Cs3Rb2CuBi2 (R-3m)

Cs3Rb2CuBi2 was built from Cs3Rb2CuSb2 (R-3m) by replacing Sb by Bi.

Method
We optimised the atoms and lattice with plane-wave HSE06 in VASP, keeping the symmetry. We then ran the hybrid PBE0 (VASP) on the result. For comparison we relaxed it with r2SCAN (VASP) and the machine-learned potential PET-OMat-S.

Computing times, on virtual CPUs of a shared Intel Xeon server
Method | k-points | One run
HSE06 (VASP) | 2×2×2 | 9 min on 2 CPUs
r2SCAN (VASP) | 5×5×5 | 3.7 min on 8 CPUs
PBE0 (VASP) | 3×3×3 | 2.4 min on 16 CPUs
PET-OMat-S | n/a | under 1 s on 1 CPU
One run is the wall time to compute the 8-atom cell from scratch, at fixed geometry with those k-points, plus any analysis of its bands, orbitals and charges, which differs between methods. Semilocal runs correct the energies, forces and stresses of HSE06 (VASP) for a coarse k-mesh, and a single run's time leaves them out.

Spin-orbit coupling is left out of the properties listed below, though the crystal holds Bi. PBE0 is a global hybrid on PBE. PBE0 typically makes a semiconductor's gap 0.5 eV too wide. The HSE06 k-mesh is coarse, which can put its gap about 0.1 eV off.

Structure
data_Cs3Rb2CuBi2
_symmetry_space_group_name_H-M 'R-3m'
_symmetry_Int_Tables_number 166
_cell_length_a 6.46
_cell_length_b 6.46
_cell_length_c 29.842
_cell_angle_alpha 90
_cell_angle_beta 90
_cell_angle_gamma 120
loop_
_atom_site_label
_atom_site_fract_x
_atom_site_fract_y
_atom_site_fract_z
Cu1 0 0 0.5
Rb1 0 0 0.2841
Bi1 0 0 0.4129
Cs1 0 0 0
Cs2 0 0 0.1397

Properties
Property | HSE06 | r2SCAN | PET-OMat-S | PBE0
Band gap (eV) | 0.99 | 0.91 | n/a | 1.57
Formation energy (eV/atom) | −0.372 | −0.436 | −0.286 | n/a
Volume per atom (Å³) | 44.94 | 44.31 | 46.08 | n/a
Bulk modulus (GPa) | 13 | 14 | 11 | n/a
Harmonic-mean electron mass (m_e) | n/a | 0.177 | n/a | n/a
Shear modulus (GPa) | 6 | 6 | 5 | n/a
Debye temperature from elasticity (K) | 102 | 106 | 92 | n/a

In HSE06 the gap is indirect. WC in the program Quantum ESPRESSO disagrees on the band gap, giving 0.37 eV. PBEsol in the program VASP disagrees on the band gap, giving 0.50 eV.

Stability
At 0 K, PBEsol in the program VASP finds no imaginary vibration at the zone centre.